Relaxed structures: LaYAl4

In LaYAl4, every La atom was replaced by Ce, Pr or Gd. Each began in the structure of LaYAl4, and the atoms and the lattice relaxed within its symmetry.

CeYAl4 (F-43m), relaxed in PBE (VASP):
{"group": "F-43m", "cell": {"a": 7.922}, "sites": [["Al", "16e", 0.1244, 0.1244, 0.3756], ["Ce", "4d", 0.25, 0.25, 0.75], ["Y", "4a", 0, 0, 0]]}

PrYAl4 (F-43m), spin-polarized, relaxed in PBE (VASP):
{"group": "F-43m", "cell": {"a": 7.947}, "sites": [["Al", "16e", 0.1248, 0.1248, 0.3752], ["Pr", "4d", 0.25, 0.25, 0.75], ["Y", "4a", 0, 0, 0]]}

GdYAl4 (F-43m), spin-polarized, relaxed in PBE (VASP):
{"group": "F-43m", "cell": {"a": 7.891}, "sites": [["Al", "16e", 0.1249, 0.1249, 0.3751], ["Gd", "4d", 0.25, 0.25, 0.75], ["Y", "4a", 0, 0, 0]]}
